Relaxed structures from a DFT study of Zn on Si's site in Si3N4 (P63/m)

They can include metastable forms and reference structures, such as a clean host or a free molecule. Learned potentials proposed many of the starting structures, and made any amorphous part.

A periodic cell (N96Si71Zn, charge -1, atomic moments summing to 0.7 μB), relaxed in r2SCAN:
168
Lattice="0 13.1731 0 11.4083 6.5866 0 -3.8028 6.5866 -11.6244" pbc="T T T"
N -2.279 8.527 -10.898
N 1.026 10.981 -10.899
N 3.801 10.976 -10.9
Si -2.146 11.721 -10.9
Si 5.386 11.676 -10.901
Si 2.418 12.012 -10.901
N -2.322 13.441 -10.903
N 5.175 13.385 -10.902
N 1.336 15.122 -10.903
Zn 7.334 15.798 -10.899
Si -0.22 15.866 -10.901
N -2.79 17.609 -10.9
N -0.001 17.574 -10.899
N 4.804 17.594 -10.9
N 7.628 17.738 -10.899
Si 1.593 18.239 -10.898
Si -1.377 18.627 -10.899
Si 6.163 18.659 -10.897
N 1.42 19.965 -10.896
N 5.192 21.75 -10.896
Si 3.6 22.435 -10.896
Si -1.572 8.104 -9.459
Si 2.181 14.681 -9.454
N 3.755 15.357 -9.456
N -1.38 6.369 -9.426
N 0.035 8.779 -9.402
Si 0.22 10.486 -9.443
N -1.353 11.228 -9.447
N 6.222 11.215 -9.444
N 2.371 12.957 -9.448
Si 5.15 14.32 -9.419
Si -2.41 14.359 -9.444
N -1.024 15.386 -9.439
Si 4.011 17.061 -9.444
N 2.425 17.783 -9.445
N 6.163 19.577 -9.434
Si 1.395 20.91 -9.439
Si 6.02 21.303 -9.44
N 2.805 21.919 -9.446
N 7.61 21.975 -9.444
Si 7.811 23.697 -9.446
N 6.465 15.319 -9.272
Si -1.377 5.432 -7.984
N -2.413 8.564 -7.988
Si 3.592 9.253 -7.991
N 1.019 10.997 -7.989
N 3.792 10.962 -7.994
Si 5.377 11.647 -7.986
Si -2.211 11.662 -8.006
Si 2.42 12.015 -7.992
N 5.137 13.347 -7.963
N -2.398 13.389 -8.004
N 1.363 15.131 -7.993
Si 7.381 15.812 -7.989
Si -0.206 15.858 -7.99
N 0.006 17.568 -7.971
N 4.8 17.599 -7.989
N 7.602 17.564 -8.046
Si 1.598 18.235 -7.99
Si 6.209 18.601 -7.998
N 1.425 19.958 -7.986
N 5.185 21.742 -7.986
N 8.62 24.179 -7.988
N -1.382 11.205 -6.55
N -1.021 15.352 -6.551
N -1.403 6.38 -6.529
Si 1.381 7.737 -6.537
Si -1.592 8.106 -6.543
N 0.004 8.78 -6.525
N 2.786 8.752 -6.539
Si 0.205 10.496 -6.544
Si 7.812 10.503 -6.538
N 6.225 11.197 -6.537
N 2.384 12.965 -6.54
Si 5.188 14.326 -6.538
Si 2.214 14.691 -6.546
N 6.598 15.338 -6.5
N 3.805 15.369 -6.545
Si 4.009 17.083 -6.538
N 2.424 17.784 -6.53
N 6.198 19.55 -6.543
Si 8.988 20.917 -6.544
Si 6.018 21.277 -6.538
N 7.607 21.958 -6.541
N -0.001 4.388 -5.067
Si 1.59 5.064 -5.08
Si -1.383 5.429 -5.081
N 1.41 6.788 -5.082
N 5.178 8.553 -5.089
Si 3.593 9.259 -5.091
N 1.012 10.999 -5.091
N 3.799 10.975 -5.095
N 8.619 11.002 -5.085
Si 5.39 11.655 -5.085
Si 2.417 12.017 -5.09
N 5.21 13.376 -5.08
N 1.382 15.145 -5.095
N 8.99 15.142 -5.079
Si -0.205 15.84 -5.101
Si 7.402 15.838 -5.071
N 4.816 17.585 -5.086
N 7.604 17.561 -5.098
Si 9.195 18.242 -5.095
Si 6.22 18.6 -5.09
N 9.011 19.964 -5.099
N -1.008 15.338 -3.671
N 2.424 4.618 -3.625
N 6.189 6.377 -3.64
Si 1.382 7.744 -3.634
Si 6.014 8.102 -3.634
N 0.003 8.784 -3.629
N 2.781 8.764 -3.641
N 7.604 8.782 -3.638
Si 0.208 10.502 -3.637
Si 7.81 10.497 -3.633
N 6.224 11.194 -3.637
N 2.395 12.968 -3.643
N 10.002 12.964 -3.627
Si 5.186 14.324 -3.63
Si 2.21 14.695 -3.632
Si 9.823 14.691 -3.631
N 6.591 15.341 -3.622
N 3.807 15.366 -3.646
Si 4.011 17.081 -3.632
N 10.029 17.787 -3.641
Si 8.99 20.915 -3.64
Si -0.223 2.64 -2.182
Si 1.592 5.074 -2.17
Si 6.222 5.428 -2.186
N 1.411 6.802 -2.176
N 5.162 8.543 -2.189
Si 3.593 9.27 -2.193
N 1.014 11.006 -2.187
N 3.808 10.979 -2.2
N 8.604 11.014 -2.184
Si 5.399 11.651 -2.18
Si 2.427 12.018 -2.189
Si 10.013 12.015 -2.173
N 5.228 13.373 -2.18
N 1.39 15.15 -2.185
N 8.99 15.156 -2.183
Si 7.397 15.839 -2.175
N 7.594 17.549 -2.183
N 4.821 17.584 -2.186
Si 9.18 18.234 -2.191
N 8.939 19.934 -2.216
N -0.003 4.391 -2.123
N 10.265 8.736 -0.902
Si 8.953 7.734 -0.759
N 3.837 15.365 -0.769
Si 4.024 3.899 -0.73
N 2.45 4.642 -0.728
N 6.174 6.37 -0.731
Si 1.392 7.773 -0.735
Si 5.983 8.094 -0.727
N 0.004 8.802 -0.728
N 2.78 8.8 -0.741
N 7.557 8.77 -0.725
Si 0.206 10.523 -0.728
Si 7.813 10.474 -0.73
N 6.227 11.195 -0.726
N 2.422 12.956 -0.747
N 9.965 12.991 -0.736
Si 5.198 14.324 -0.728
Si 2.23 14.69 -0.713
Si 9.822 14.717 -0.728
N 6.609 15.333 -0.721
N 10.026 17.802 -0.734

A periodic cell (N48Si35Zn, charge +1, net moment 3 μB), relaxed in HSE06:
84
Lattice="3.8028 -6.5866 5.8122 -7.6055 0 5.8122 -3.8028 -6.5866 -5.8122" pbc="T T T"
N -2.799 -8.757 -2.176
N -6.21 -6.409 -2.16
N -2.419 -4.619 -2.18
Si -3.996 -3.92 -2.105
N -1.1 -11.071 -0.885
Si -3.591 -9.294 -0.728
N -5.172 -8.568 -0.719
N -8.999 -6.808 -0.739
N -1.443 -6.769 -0.727
Si -6.19 -5.442 -0.714
Si -1.584 -5.044 -0.708
N -4.794 -4.42 -0.674
N -1.391 -1.97 -0.746
Zn -0.257 -10.523 0.703
N -7.599 -8.777 0.739
N -2.786 -8.773 0.734
N 0.025 -8.609 0.73
Si -6.01 -8.11 0.727
Si -8.978 -7.747 0.726
Si -1.459 -7.672 0.733
N -6.189 -6.383 0.735
N -2.408 -4.592 0.741
N -3.8 -2.196 0.702
Si -2.209 -1.52 0.721
Si -3.995 -3.907 0.759
Si -2.536 -12.074 2.196
Si -5.426 -11.656 2.158
N -3.838 -10.973 2.169
Si -3.614 -9.261 2.179
N -5.189 -8.552 2.191
N -9.002 -6.817 2.199
N -1.453 -6.765 2.188
Si -6.19 -5.439 2.187
Si 1.399 -5.404 2.182
Si -9.118 -5.105 2.235
Si -1.58 -5.034 2.195
N -7.568 -4.39 2.208
N -4.806 -4.411 2.191
N 0.012 -4.378 2.179
Si -7.377 -2.674 2.18
Si 0.213 -2.665 2.176
N -1.377 -1.974 2.174
N -1.11 -11.066 2.35
N -0.02 -8.801 3.543
N -6.214 -11.198 3.622
Si -7.829 -10.528 3.63
N -2.776 -8.781 3.621
Si -6.016 -8.103 3.647
Si 1.586 -8.11 3.606
Si -1.396 -7.732 3.62
N -6.186 -6.379 3.641
N 1.336 -6.415 3.59
N -2.425 -4.601 3.638
Si -4.005 -3.905 3.634
N -6.591 -2.161 3.629
N -3.8 -2.196 3.617
Si -2.203 -1.547 3.638
Si -5.179 -1.165 3.616
N -7.606 -8.786 3.725
Si -9.001 -7.76 3.659
Si -5.323 -11.685 5.017
Si 1.357 -5.453 5.048
N -3.761 -10.979 5.058
Si -3.573 -9.266 5.082
N -5.162 -8.563 5.091
N -1.421 -6.804 5.076
Si -6.21 -5.398 5.074
Si -1.604 -5.074 5.083
N -7.603 -4.376 5.082
N -4.824 -4.375 5.069
N -0.025 -4.411 5.093
Si -7.399 -2.657 5.081
N -6.06 -11.277 6.538
N -2.777 -8.768 6.536
Si -5.931 -8.013 6.532
Si -1.375 -7.744 6.529
N 1.393 -6.385 6.541
N -6.123 -6.317 6.528
N -2.447 -4.629 6.524
Si -4.016 -3.905 6.523
N -6.594 -2.152 6.533
N -5.172 -8.571 7.974
N -1.394 -6.791 7.981
N -4.81 -4.386 7.965

A periodic cell (N48Si35Zn, net moment 2 μB), relaxed in HSE06:
84
Lattice="3.8028 -6.5866 5.8122 -7.6055 0 5.8122 -3.8028 -6.5866 -5.8122" pbc="T T T"
N -2.8 -8.751 -2.175
N -2.396 -4.593 -2.171
N -6.264 -6.42 -2.148
N -1.1 -11.065 -0.89
Si -3.594 -9.288 -0.726
N -5.179 -8.57 -0.72
N -9.014 -6.81 -0.737
N -1.44 -6.765 -0.729
Si -6.193 -5.446 -0.725
Si -1.581 -5.035 -0.716
N -4.791 -4.435 -0.69
N -1.387 -1.968 -0.741
Zn -0.293 -10.521 0.727
N -7.601 -8.777 0.737
N -2.797 -8.756 0.73
N 0.023 -8.597 0.73
Si -6.007 -8.111 0.731
Si -8.98 -7.743 0.728
Si -1.459 -7.671 0.733
N -6.192 -6.386 0.737
N -2.404 -4.593 0.739
Si -3.997 -3.914 0.737
N -3.802 -2.2 0.706
Si -2.215 -1.511 0.722
Si -2.445 -12.045 2.204
Si -5.407 -11.66 2.16
N -3.827 -10.992 2.169
Si -3.594 -9.287 2.184
N -5.184 -8.565 2.19
N -9.004 -6.813 2.199
N -1.449 -6.766 2.191
Si -6.191 -5.44 2.183
Si 1.402 -5.403 2.187
Si -9.131 -5.096 2.238
Si -1.578 -5.038 2.193
N -7.568 -4.391 2.208
N -4.801 -4.418 2.182
N 0.013 -4.376 2.182
Si -7.38 -2.675 2.18
Si 0.207 -2.659 2.18
N -1.382 -1.968 2.179
N -1.094 -11.082 2.341
N -6.212 -11.201 3.62
Si -7.823 -10.526 3.631
Si -0.222 -10.542 3.637
N -2.794 -8.755 3.63
N -0.015 -8.804 3.56
Si -6.01 -8.107 3.643
Si 1.575 -8.118 3.612
Si -1.389 -7.745 3.623
N -6.183 -6.38 3.641
N 1.341 -6.414 3.591
N -2.423 -4.606 3.636
Si -4.003 -3.91 3.626
N -6.589 -2.168 3.631
N -3.806 -2.205 3.616
Si -2.217 -1.534 3.641
Si -5.179 -1.165 3.617
N -7.605 -8.783 3.715
Si -9 -7.755 3.657
Si -5.33 -11.684 5.024
N -3.767 -10.976 5.064
Si -3.577 -9.263 5.081
N -5.167 -8.558 5.094
N -1.419 -6.805 5.077
Si 1.36 -5.455 5.056
Si -6.204 -5.4 5.077
Si -1.6 -5.077 5.084
N -7.592 -4.376 5.091
N -4.816 -4.38 5.067
N -0.023 -4.406 5.088
Si -7.4 -2.656 5.084
N -6.051 -11.245 6.538
N -2.779 -8.771 6.537
Si -5.938 -8.015 6.537
Si -1.375 -7.746 6.53
N 1.378 -6.389 6.534
N -6.114 -6.315 6.531
N -2.442 -4.63 6.526
Si -4.01 -3.906 6.523
N -6.594 -2.153 6.537
N -5.169 -8.563 7.978
N -1.419 -6.801 7.981
N -4.809 -4.383 7.965

A periodic cell (N48Si35Zn, charge -1, net moment 1 μB), relaxed in HSE06:
84
Lattice="3.8028 -6.5866 5.8122 -7.6055 0 5.8122 -3.8028 -6.5866 -5.8122" pbc="T T T"
N -2.797 -8.739 -2.179
N -6.248 -6.428 -2.155
N -2.398 -4.597 -2.186
N -1.136 -11.031 -0.899
Si -3.583 -9.29 -0.729
N -5.171 -8.574 -0.721
N -8.98 -6.813 -0.737
N -1.432 -6.766 -0.73
Si -6.195 -5.446 -0.732
Si -1.577 -5.036 -0.739
N -4.78 -4.444 -0.688
N -1.377 -1.963 -0.742
Zn -0.26 -10.569 0.728
N -7.59 -8.78 0.736
N -2.795 -8.752 0.728
N 0.026 -8.614 0.728
Si -5.998 -8.111 0.733
Si -8.97 -7.731 0.73
Si -1.442 -7.681 0.728
N -6.176 -6.388 0.735
N -2.393 -4.597 0.731
Si -3.988 -3.921 0.734
N -3.796 -2.204 0.706
Si -2.21 -1.508 0.718
Si -2.449 -12.037 2.207
Si -5.415 -11.665 2.183
N -3.837 -10.994 2.161
Si -3.585 -9.293 2.184
N -5.174 -8.566 2.192
N -8.971 -6.812 2.201
N -1.441 -6.768 2.187
Si -6.196 -5.441 2.185
Si 1.408 -5.407 2.187
Si -9.158 -5.073 2.166
Si -1.571 -5.04 2.187
N -7.554 -4.397 2.222
N -4.791 -4.428 2.179
N 0.019 -4.374 2.184
Si -7.372 -2.69 2.186
Si 0.217 -2.657 2.177
N -1.375 -1.971 2.174
N -1.131 -11.045 2.352
N -6.22 -11.21 3.637
Si -7.821 -10.527 3.641
Si -0.22 -10.546 3.631
N -0.007 -8.804 3.564
N -2.793 -8.746 3.629
Si -5.999 -8.11 3.649
Si 1.583 -8.117 3.609
Si -8.983 -7.746 3.647
Si -1.383 -7.749 3.62
N -6.168 -6.384 3.644
N 1.342 -6.413 3.595
N -2.42 -4.615 3.635
Si -4 -3.915 3.622
N -6.574 -2.167 3.635
N -3.796 -2.213 3.611
Si -2.209 -1.538 3.639
Si -5.164 -1.157 3.629
N -7.594 -8.784 3.721
N -3.752 -10.984 5.047
Si -5.357 -11.663 5.096
Si -3.569 -9.28 5.082
N -5.146 -8.545 5.094
N -1.417 -6.808 5.076
Si -6.202 -5.407 5.079
Si 1.357 -5.446 5.056
Si -1.604 -5.081 5.09
N -7.587 -4.376 5.096
N -4.811 -4.385 5.066
N -0.033 -4.406 5.088
Si -7.39 -2.657 5.083
N -6.061 -11.241 6.538
N -2.772 -8.775 6.54
Si -5.937 -8.036 6.538
Si -1.372 -7.75 6.532
N 1.378 -6.387 6.535
N -6.113 -6.323 6.533
N -2.445 -4.64 6.534
Si -4.007 -3.905 6.526
N -6.585 -2.153 6.536
N -5.147 -8.544 7.985
N -1.414 -6.806 7.982
N -4.805 -4.386 7.965

A periodic cell (N48Si35Zn, charge -2), relaxed in HSE06:
84
Lattice="3.8028 -6.5866 5.8122 -7.6055 0 5.8122 -3.8028 -6.5866 -5.8122" pbc="T T T"
N -2.796 -8.742 -2.178
N -6.256 -6.425 -2.154
N -2.399 -4.588 -2.184
N -1.136 -11.024 -0.904
Si -3.577 -9.281 -0.72
N -5.176 -8.572 -0.725
N -8.986 -6.811 -0.744
N -1.451 -6.764 -0.735
Si -6.203 -5.441 -0.729
Si -1.587 -5.049 -0.736
N -4.783 -4.453 -0.681
N -1.374 -1.958 -0.736
Zn -0.26 -10.506 0.73
N -7.598 -8.78 0.71
N -2.792 -8.745 0.727
N 0.019 -8.593 0.737
Si -6.005 -8.111 0.73
Si -8.975 -7.725 0.728
Si -1.375 -7.713 0.731
N -6.188 -6.388 0.736
N -2.395 -4.584 0.735
Si -3.992 -3.919 0.737
N -3.8 -2.2 0.731
Si -2.213 -1.504 0.72
Si -2.442 -12.028 2.206
Si -5.415 -11.66 2.182
N -3.837 -10.991 2.16
Si -3.581 -9.282 2.175
N -5.176 -8.566 2.184
N -8.979 -6.807 2.199
N -1.465 -6.766 2.198
Si -6.207 -5.439 2.187
Si 1.405 -5.419 2.176
Si -9.171 -5.07 2.164
Si -1.578 -5.054 2.188
N -7.563 -4.393 2.221
N -4.795 -4.431 2.182
N 0.014 -4.378 2.185
Si -7.393 -2.68 2.181
Si 0.216 -2.661 2.182
N -1.375 -1.967 2.174
N -1.126 -11.044 2.36
N -6.224 -11.211 3.634
Si -7.827 -10.515 3.633
Si -0.222 -10.531 3.639
N -7.599 -8.788 3.629
N -2.795 -8.753 3.63
Si -6.011 -8.119 3.645
Si 1.57 -8.123 3.61
Si -1.383 -7.751 3.623
Si -8.977 -7.746 3.648
N -6.178 -6.385 3.641
N 1.336 -6.414 3.593
N -2.421 -4.603 3.639
Si -4.004 -3.914 3.623
N -6.578 -2.174 3.633
N -3.8 -2.211 3.608
Si -2.212 -1.535 3.638
Si -5.172 -1.161 3.627
N -0.013 -8.803 3.657
N -3.761 -10.981 5.047
Si -5.369 -11.659 5.099
Si -3.589 -9.269 5.08
N -5.157 -8.545 5.089
N -1.428 -6.801 5.084
Si -6.207 -5.417 5.084
Si 1.363 -5.441 5.05
Si -1.603 -5.076 5.091
N -7.593 -4.379 5.096
N -4.817 -4.386 5.063
N -0.032 -4.402 5.089
Si -7.394 -2.661 5.084
N -6.079 -11.252 6.538
N -2.774 -8.779 6.538
Si -6.022 -8.075 6.537
Si -1.381 -7.751 6.533
N 1.378 -6.381 6.534
N -6.111 -6.33 6.529
N -2.448 -4.635 6.533
Si -4.015 -3.907 6.524
N -6.586 -2.157 6.538
N -5.155 -8.541 7.988
N -1.421 -6.803 7.984
N -4.811 -4.392 7.959

A periodic cell (N48Si35Zn, charge +2), relaxed in HSE06:
84
Lattice="3.8028 -6.5866 5.8122 -7.6055 0 5.8122 -3.8028 -6.5866 -5.8122" pbc="T T T"
Si -4.007 -4.044 -2.253
N -2.798 -8.75 -2.173
N -6.271 -6.434 -2.162
N -2.388 -4.632 -2.173
N -1.104 -11.011 -0.886
Si -6.194 -5.441 -0.757
N -4.796 -4.392 -0.753
N -1.404 -1.978 -0.772
Si -3.589 -9.267 -0.718
N -5.171 -8.561 -0.719
N -9.004 -6.81 -0.738
N -1.357 -6.829 -0.667
Si -1.57 -5.077 -0.707
N -3.803 -2.196 0.604
Zn -0.227 -10.559 0.713
N -7.601 -8.777 0.725
N -2.777 -8.778 0.747
Si -6.009 -8.106 0.726
Si -8.987 -7.743 0.729
N -6.173 -6.369 0.715
N -2.411 -4.577 0.711
Si -3.998 -3.907 0.696
Si -2.214 -1.518 0.7
Si -1.447 -7.689 0.831
N 0.024 -8.625 1.445
Si -2.458 -12.083 2.19
N -3.841 -11.008 2.184
Si -3.614 -9.29 2.186
N -5.191 -8.571 2.191
N -8.984 -6.823 2.209
N -1.57 -6.695 2.206
Si -6.169 -5.447 2.177
Si 1.382 -5.391 2.163
Si -9.121 -5.102 2.203
Si -1.611 -4.981 2.187
N -7.545 -4.405 2.232
N -4.793 -4.407 2.154
N -0.001 -4.365 2.176
Si -7.322 -2.695 2.194
Si 0.205 -2.648 2.174
N -1.391 -1.973 2.164
N -1.101 -11.134 2.289
N -0.003 -8.754 3.035
N -6.237 -11.228 3.615
Si -7.822 -10.522 3.589
N -2.818 -8.753 3.641
Si 1.669 -8.056 3.573
Si -1.485 -7.677 3.587
N -6.163 -6.393 3.631
N 1.354 -6.384 3.592
N -2.422 -4.561 3.646
Si -4.015 -3.904 3.616
N -6.555 -2.19 3.648
N -3.803 -2.203 3.595
Si -2.213 -1.546 3.635
Si -5.17 -1.163 3.62
N -7.603 -8.799 3.71
Si -6.016 -8.112 3.65
Si -8.99 -7.764 3.669
Si -5.359 -11.684 5.047
N -3.777 -10.98 5.008
Si -3.614 -9.265 5.095
N -5.238 -8.589 5.143
N -1.401 -6.806 5.056
Si -6.201 -5.424 5.067
Si 1.35 -5.441 5.058
Si -1.602 -5.06 5.076
N -7.592 -4.393 5.087
N -4.819 -4.396 5.057
N -0.018 -4.391 5.104
Si -7.393 -2.671 5.078
N -6.003 -11.189 6.538
N -2.767 -8.796 6.524
Si -1.378 -7.753 6.51
N 1.377 -6.395 6.511
N -6.17 -6.35 6.525
N -2.445 -4.638 6.521
Si -4.013 -3.907 6.504
N -6.607 -2.145 6.53
Si -5.954 -8.046 6.632
N -4.822 -4.387 7.941
N -5.059 -8.517 8.002
N -1.419 -6.82 7.966
Si -1.632 -5.104 7.968

A periodic cell (N48Si35Zn, charge -4), relaxed in HSE06:
84
Lattice="3.8028 -6.5866 5.8122 -7.6055 0 5.8122 -3.8028 -6.5866 -5.8122" pbc="T T T"
N -2.638 -8.718 -2.179
N -6.212 -6.499 -2.155
N -2.414 -4.589 -2.181
N -1.117 -11.065 -0.914
Si -3.777 -9.226 -0.949
N -1.394 -1.932 -0.816
N -8.968 -6.832 -0.728
N -1.401 -6.741 -0.725
Si -6.206 -5.492 -0.749
Si -1.585 -5.036 -0.731
N -4.796 -4.466 -0.681
N -5.243 -8.447 -0.513
Si -2.273 -1.438 0.592
Zn -0.28 -10.502 0.72
N -2.829 -8.768 0.661
N 0.018 -8.589 0.732
Si -1.424 -7.757 0.704
N -2.424 -4.604 0.733
Si -4.008 -3.916 0.735
N -3.832 -2.201 0.666
N -7.64 -8.773 0.784
Si -9.046 -7.751 0.764
N -6.248 -6.338 0.782
Si -6.073 -8.053 0.859
N -1.437 -1.829 1.958
Si -3.577 -9.286 2.119
Si -2.452 -12.073 2.22
Si -5.412 -11.674 2.183
N -3.841 -11.002 2.171
N -5.161 -8.542 2.245
N -8.936 -6.778 2.206
N -1.497 -6.794 2.176
Si -6.236 -5.4 2.209
Si 1.367 -5.383 2.173
Si -9.176 -5.061 2.167
Si -1.593 -5.08 2.187
N -4.818 -4.409 2.186
N -0.027 -4.384 2.168
Si -7.389 -2.649 2.209
N -1.126 -11.079 2.347
N -7.585 -4.353 2.251
Si 0.003 -2.626 2.424
N -6.227 -11.23 3.634
Si -7.829 -10.507 3.633
Si -0.242 -10.547 3.634
N -2.796 -8.783 3.62
N -0.029 -8.812 3.626
Si 1.545 -8.102 3.567
Si -1.404 -7.762 3.604
N 1.288 -6.398 3.575
N -2.47 -4.685 3.636
Si -4.004 -3.916 3.629
N -3.719 -2.246 3.613
Si -1.991 -1.706 3.631
Si -5.086 -1.191 3.643
N -7.53 -8.783 3.658
Si -5.968 -8.096 3.686
Si -8.89 -7.721 3.655
N -6.181 -6.357 3.662
N -6.55 -2.157 3.652
N -3.764 -11.007 5.041
Si 1.313 -5.389 5.026
Si -5.37 -11.687 5.099
Si -3.579 -9.298 5.077
N -5.126 -8.527 5.119
N -1.461 -6.819 5.074
Si -6.232 -5.385 5.101
Si -1.619 -5.09 5.086
N -4.831 -4.372 5.073
N -0.078 -4.387 5.074
N -7.607 -4.341 5.097
Si -7.397 -2.612 5.132
N -6.085 -11.26 6.534
N -2.782 -8.787 6.546
Si -6.031 -8.051 6.535
Si -1.396 -7.754 6.528
N -6.121 -6.31 6.532
N 1.294 -6.332 6.483
N -2.469 -4.653 6.54
Si -4.029 -3.894 6.536
N -6.647 -2.142 6.598
N -5.155 -8.513 7.971
N -1.404 -6.822 7.99
N -4.811 -4.404 7.966

A periodic cell (N48Si35Zn, charge +2), relaxed in DD-RSH-CAM:
84
Lattice="3.8028 -6.5866 5.8122 -7.6055 0 5.8122 -3.8028 -6.5866 -5.8122" pbc="T T T"
Si -4 -4.045 -2.256
N -2.803 -8.753 -2.169
N -6.269 -6.429 -2.161
N -2.383 -4.638 -2.174
N -1.099 -11.019 -0.894
Si -6.184 -5.439 -0.757
N -4.786 -4.388 -0.755
N -1.406 -1.976 -0.772
Si -3.602 -9.268 -0.719
N -5.18 -8.558 -0.717
N -9.004 -6.821 -0.742
N -1.362 -6.834 -0.664
Si -1.562 -5.079 -0.704
N -3.801 -2.198 0.606
Zn -0.224 -10.544 0.718
N -7.605 -8.781 0.727
N -2.786 -8.783 0.748
Si -6.018 -8.103 0.727
Si -8.988 -7.751 0.73
N -6.176 -6.364 0.714
N -2.406 -4.577 0.711
Si -3.992 -3.91 0.698
Si -2.216 -1.512 0.699
Si -1.46 -7.689 0.837
N 0.025 -8.605 1.451
Si -2.454 -12.078 2.193
N -3.842 -11.009 2.194
Si -3.625 -9.287 2.188
N -5.198 -8.565 2.193
N -8.986 -6.83 2.212
N -1.574 -6.696 2.207
Si -6.162 -5.443 2.176
Si 1.382 -5.382 2.161
Si -9.106 -5.116 2.214
Si -1.607 -4.983 2.187
N -7.543 -4.405 2.228
N -4.787 -4.406 2.155
N -0.002 -4.361 2.179
Si -7.328 -2.695 2.192
Si 0.199 -2.645 2.176
N -1.395 -1.968 2.162
N -1.101 -11.131 2.296
N -0.001 -8.74 3.035
N -6.233 -11.234 3.609
Si -7.816 -10.523 3.586
N -2.829 -8.755 3.644
Si 1.672 -8.047 3.573
Si -1.497 -7.678 3.584
N -6.164 -6.385 3.633
N 1.354 -6.378 3.589
N -2.418 -4.563 3.644
Si -4.008 -3.905 3.618
N -6.559 -2.193 3.642
N -3.802 -2.206 3.593
Si -2.217 -1.541 3.635
Si -5.171 -1.174 3.615
N -7.607 -8.8 3.716
Si -6.023 -8.103 3.652
Si -8.996 -7.772 3.674
Si -5.351 -11.703 5.028
N -3.78 -10.982 5.001
Si -3.623 -9.262 5.098
N -5.247 -8.585 5.145
N -1.402 -6.812 5.053
Si -6.198 -5.416 5.07
Si 1.348 -5.44 5.055
Si -1.6 -5.064 5.073
N -7.591 -4.391 5.084
N -4.814 -4.394 5.058
N -0.018 -4.393 5.105
Si -7.394 -2.672 5.075
N -5.981 -11.215 6.533
N -2.772 -8.798 6.522
Si -1.379 -7.76 6.507
N 1.38 -6.388 6.512
N -6.167 -6.342 6.527
N -2.441 -4.643 6.518
Si -4.009 -3.909 6.505
N -6.61 -2.149 6.531
Si -5.949 -8.031 6.639
N -4.817 -4.386 7.942
N -5.062 -8.516 8.004
N -1.416 -6.827 7.962
Si -1.63 -5.112 7.962

A periodic cell (N48Si35Zn, charge +1, net moment 3 μB), relaxed in DD-RSH-CAM:
84
Lattice="3.8028 -6.5866 5.8122 -7.6055 0 5.8122 -3.8028 -6.5866 -5.8122" pbc="T T T"
N -2.803 -8.757 -2.175
N -6.217 -6.409 -2.158
N -2.413 -4.622 -2.18
Si -3.986 -3.918 -2.099
N -1.107 -11.068 -0.902
Si -3.597 -9.294 -0.728
N -5.176 -8.566 -0.721
N -9.001 -6.816 -0.737
N -1.445 -6.774 -0.729
Si -6.187 -5.441 -0.714
Si -1.582 -5.049 -0.707
N -4.789 -4.42 -0.674
N -1.395 -1.965 -0.745
Zn -0.267 -10.514 0.688
N -7.595 -8.777 0.736
N -2.786 -8.776 0.734
N 0.028 -8.59 0.736
Si -6.009 -8.104 0.725
Si -8.98 -7.756 0.726
Si -1.465 -7.667 0.734
N -6.183 -6.378 0.737
N -2.403 -4.598 0.742
N -3.801 -2.198 0.705
Si -2.214 -1.515 0.722
Si -3.987 -3.91 0.759
Si -2.539 -12.077 2.201
Si -5.424 -11.662 2.161
N -3.837 -10.974 2.17
Si -3.62 -9.26 2.179
N -5.194 -8.55 2.191
N -9.003 -6.822 2.197
N -1.455 -6.77 2.192
Si -6.186 -5.433 2.187
Si 1.406 -5.396 2.182
Si -9.108 -5.114 2.24
Si -1.577 -5.039 2.197
N -7.567 -4.387 2.207
N -4.8 -4.411 2.189
N 0.012 -4.38 2.18
Si -7.381 -2.671 2.182
Si 0.206 -2.666 2.179
N -1.381 -1.972 2.174
N -1.114 -11.061 2.36
N -0.022 -8.802 3.546
N -6.211 -11.202 3.624
Si -7.828 -10.528 3.624
N -2.782 -8.781 3.619
Si -6.02 -8.098 3.647
Si 1.58 -8.106 3.606
Si -1.4 -7.737 3.624
N -6.185 -6.373 3.641
N 1.335 -6.412 3.586
N -2.42 -4.605 3.639
Si -3.997 -3.907 3.631
N -6.594 -2.163 3.631
N -3.801 -2.199 3.615
Si -2.209 -1.543 3.638
Si -5.181 -1.171 3.618
N -7.605 -8.788 3.721
Si -9.002 -7.767 3.656
Si -5.312 -11.696 5.011
Si 1.357 -5.448 5.044
N -3.759 -10.977 5.059
Si -3.578 -9.263 5.08
N -5.167 -8.559 5.093
N -1.42 -6.809 5.079
Si -6.204 -5.391 5.073
Si -1.604 -5.079 5.085
N -7.603 -4.377 5.083
N -4.817 -4.374 5.064
N -0.028 -4.411 5.095
Si -7.406 -2.657 5.082
N -6.055 -11.293 6.538
N -2.783 -8.77 6.536
Si -5.926 -7.998 6.533
Si -1.379 -7.751 6.53
N 1.394 -6.38 6.541
N -6.116 -6.306 6.527
N -2.443 -4.632 6.528
Si -4.01 -3.904 6.517
N -6.6 -2.155 6.535
N -5.175 -8.565 7.974
N -1.393 -6.797 7.982
N -4.801 -4.385 7.958
